Relaxed structures: InP

In InP, a fraction x of the In atoms was replaced by Ga. Every composition used one cell of 8 atoms with 4 of these sites, and the atoms and the lattice relaxed.

InGaP2 (P-4m2), relaxed in PBE+D4 (VASP):
{"group": "P-4m2", "cell": {"a": 3.989, "c": 5.7}, "sites": [["Ga", "1b", 0.5, 0.5, 0], ["In", "1d", 0, 0, 0.5], ["P", "2g", 0, 0.5, 0.2287]]}

InGaP2 (P-4m2), relaxed in PBE+D3 (SIESTA):
{"group": "P-4m2", "cell": {"a": 4.039, "c": 5.765}, "sites": [["Ga", "1b", 0.5, 0.5, 0], ["In", "1d", 0, 0, 0.5], ["P", "2g", 0, 0.5, 0.2296]]}

GaP (F-43m), relaxed in PBE+D4 (VASP):
{"group": "F-43m", "cell": {"a": 5.432}, "sites": [["Ga", "4d", 0.25, 0.25, 0.75], ["P", "4a", 0, 0, 0]]}

GaP (F-43m), relaxed in PBE+D3 (SIESTA):
{"group": "F-43m", "cell": {"a": 5.504}, "sites": [["Ga", "4d", 0.25, 0.25, 0.75], ["P", "4a", 0, 0, 0]]}
